Relaxed structures: Ge

The amount of Ga in strained Ge was varied, by putting it in place of one Ge atom in cells of 32, 16 and 8 atoms. In each cell the atoms and the lattice normal to the strained plane relaxed.

Ga substituting for Ge in Ge (R-3m), under +1.6% of biaxial strain in the (111) plane, 3.12% Ga, relaxed in PBE (GPAW):
{"group": "R3m", "cell": {"a": 16.562, "c": 9.941}, "sites": [["Ga", "3a", 0, 0, 0.2488], ["Ge", "3a", 0, 0, 0.499], ["Ge", "9b", 0, 0.5, 0.2491], ["Ge", "9b", 0.0828, 0.1656, 0.1683], ["Ge", "9b", 0.0839, 0.1677, 0.9171], ["Ge", "9b", 0.1656, 0.0828, 0.5835], ["Ge", "9b", 0.1665, 0.0833, 0.8352], ["Ge", "9b", 0.167, 0.334, 0.8339], ["Ge", "18c", 0.0002, 0.2496, 0.5004], ["Ge", "18c", 0.0011, 0.2505, 0.2481]]}

Ga substituting for Ge in Ge (R-3m), under +1.6% of biaxial strain in the (111) plane, 6.25% Ga, relaxed in PBE (GPAW):
{"group": "R3m", "cell": {"a": 8.281, "c": 19.873}, "sites": [["Ga", "3a", 0, 0, 0.3759], ["Ge", "3a", 0, 0, 0.2509], ["Ge", "3a", 0, 0, 0.7492], ["Ge", "3a", 0, 0, 0.8754], ["Ge", "9b", 0.001, 0.5005, 0.2497], ["Ge", "9b", 0.003, 0.5015, 0.8746], ["Ge", "9b", 0.1682, 0.3364, 0.7096], ["Ge", "9b", 0.1683, 0.3366, 0.0822]]}

Ga substituting for Ge in Ge (R-3m), under +1.6% of biaxial strain in the (111) plane, 12.5% Ga, relaxed in PBE (GPAW):
{"group": "R3m", "cell": {"a": 8.281, "c": 9.909}, "sites": [["Ga", "3a", 0, 0, 0.7531], ["Ge", "3a", 0, 0, 0.4994], ["Ge", "9b", 0.001, 0.5005, 0.7514], ["Ge", "9b", 0.0013, 0.5007, 0.4978]]}
